Relaxed structures: Ba3Ti2SnO9

In Ba3Ti2SnO9, every Sn atom was replaced by Zr or Pb. Each began in the structure of Ba3Ti2SnO9, and the atoms and the lattice relaxed within its symmetry.

Ba3Ti2SnO9 (Cmmm), unstable to distortion according to a learned potential, relaxed in WC (SIESTA):
{"group": "Cmmm", "cell": {"a": 5.699, "b": 17.094, "c": 4.049}, "sites": [["Ba", "2c", 0, 0.5, 0.5], ["Ba", "4j", 0, 0.1691, 0.5], ["O", "2d", 0, 0, 0.5], ["O", "4e", 0.25, 0.25, 0], ["O", "4j", 0, 0.3305, 0.5], ["O", "8p", 0.2409, 0.4131, 0], ["Sn", "2a", 0, 0, 0], ["Ti", "4i", 0, 0.3315, 0]]}

Ba3Ti2ZrO9 (Cmmm), unstable to distortion according to a learned potential, relaxed in r2SCAN (VASP):
{"group": "Cmmm", "cell": {"a": 5.741, "b": 17.217, "c": 4.089}, "sites": [["Ba", "2c", 0, 0.5, 0.5], ["Ba", "4j", 0, 0.1707, 0.5], ["O", "2d", 0, 0, 0.5], ["O", "4e", 0.25, 0.25, 0], ["O", "4j", 0, 0.3313, 0.5], ["O", "8p", 0.2403, 0.4132, 0], ["Ti", "4i", 0, 0.3321, 0], ["Zr", "2a", 0, 0, 0]]}

Ba3Ti2ZrO9 (Cmmm), unstable to distortion according to a learned potential, relaxed in WC (SIESTA):
{"group": "Cmmm", "cell": {"a": 5.712, "b": 17.133, "c": 4.068}, "sites": [["Ba", "2c", 0, 0.5, 0.5], ["Ba", "4j", 0, 0.1704, 0.5], ["O", "2d", 0, 0, 0.5], ["O", "4e", 0.25, 0.25, 0], ["O", "4j", 0, 0.3312, 0.5], ["O", "8p", 0.2403, 0.4131, 0], ["Ti", "4i", 0, 0.3319, 0], ["Zr", "2a", 0, 0, 0]]}

Ba3Ti2PbO9 (Cmmm), unstable to distortion according to a learned potential, relaxed in r2SCAN (VASP):
{"group": "Cmmm", "cell": {"a": 5.776, "b": 17.342, "c": 4.114}, "sites": [["Ba", "2c", 0, 0.5, 0.5], ["Ba", "4j", 0, 0.1706, 0.5], ["O", "2d", 0, 0, 0.5], ["O", "4e", 0.25, 0.25, 0], ["O", "4j", 0, 0.3292, 0.5], ["O", "8p", 0.2354, 0.411, 0], ["Pb", "2a", 0, 0, 0], ["Ti", "4i", 0, 0.3305, 0]]}

Ba3Ti2PbO9 (Cmmm), unstable to distortion according to a learned potential, relaxed in PBE (VASP):
{"group": "Cmmm", "cell": {"a": 5.818, "b": 17.471, "c": 4.149}, "sites": [["Ba", "2c", 0, 0.5, 0.5], ["Ba", "4j", 0, 0.1712, 0.5], ["O", "2d", 0, 0, 0.5], ["O", "4e", 0.25, 0.25, 0], ["O", "4j", 0, 0.3286, 0.5], ["O", "8p", 0.2346, 0.4107, 0], ["Pb", "2a", 0, 0, 0], ["Ti", "4i", 0, 0.3304, 0]]}

Ba3Ti2PbO9 (Cmmm), unstable to distortion according to a learned potential, relaxed in WC (SIESTA):
{"group": "Cmmm", "cell": {"a": 5.758, "b": 17.294, "c": 4.114}, "sites": [["Ba", "2c", 0, 0.5, 0.5], ["Ba", "4j", 0, 0.1703, 0.5], ["O", "2d", 0, 0, 0.5], ["O", "4e", 0.25, 0.25, 0], ["O", "4j", 0, 0.3282, 0.5], ["O", "8p", 0.2337, 0.4101, 0], ["Pb", "2a", 0, 0, 0], ["Ti", "4i", 0, 0.3296, 0]]}
